Relaxed structures: Ti2PdAu

In Ti2PdAu, every Au atom was replaced by Cu, Ag or Pt. Each began in the structure of Ti2PdAu, and the atoms and the lattice relaxed within its symmetry.

Ti2PdCu (Pmm2), held on the lattice of Ti2PdAu, relaxed in PBEsol (VASP):
{"group": "Pmm2", "cell": {"a": 2.758, "b": 4.616, "c": 4.901}, "sites": [["Cu", "1c", 0.5, 0, 0.6798], ["Pd", "1d", 0.5, 0.5, 0.321], ["Ti", "1a", 0, 0, 0.2011], ["Ti", "1b", 0, 0.5, 0.798]]}
